Relaxed structures: CdZn5S3Se3

Shear strain was applied to CdZn5S3Se3 between [1-100] and [11-20]. The strain is the decrease of the right angle between them, in hundredths of a radian. Indices refer to the conventional cell of the ordered crystal (P3m1). Only the atoms relaxed in the strained cells.

CdZn5S3Se3 (P3m1), +0.75% shear strain between [1-100] and [11-20], relaxed in PBE (GPAW):
12
Lattice="3.4737 2.0142 0 -3.4587 1.9882 0 0 0 19.6778" pbc="T T T"
Zn 0 0.002 0.105
S 0.015 4 2.46
Zn -1.148 1.999 3.168
Se -1.148 1.995 5.648
Zn 1.163 2.009 6.505
Se 1.163 2.003 8.978
Zn 0 0.003 9.836
S 0.015 4.001 12.181
Cd -1.148 2.004 13.174
S -1.148 1.992 15.73
Zn 1.163 2.005 16.442
Se 1.163 2.002 18.921

CdZn5S3Se3 (P3m1), +1.5% shear strain between [1-100] and [11-20], relaxed in PBE (GPAW):
12
Lattice="3.4812 2.0272 0 -3.4512 1.9752 0 0 0 19.6778" pbc="T T T"
Zn 0 0.004 0.105
S 0.03 3.998 2.46
Zn -1.141 1.996 3.168
Se -1.14 1.988 5.648
Zn 1.17 2.018 6.505
Se 1.17 2.005 8.978
Zn 0 0.007 9.836
S 0.03 3.999 12.181
Cd -1.14 2.006 13.174
S -1.14 1.983 15.73
Zn 1.17 2.009 16.442
Se 1.171 2.002 18.92

CdZn5S3Se3 (P3m1), +2.25% shear strain between [1-100] and [11-20], relaxed in PBE (GPAW):
12
Lattice="3.4887 2.0402 0 -3.4437 1.9622 0 0 0 19.6778" pbc="T T T"
Zn 0 0.006 0.105
S 0.045 3.995 2.459
Zn -1.133 1.994 3.168
Se -1.133 1.982 5.648
Zn 1.178 2.026 6.505
Se 1.178 2.006 8.978
Zn 0 0.01 9.836
S 0.045 3.998 12.181
Cd -1.133 2.009 13.174
S -1.133 1.974 15.73
Zn 1.178 2.012 16.442
Se 1.178 2.003 18.92
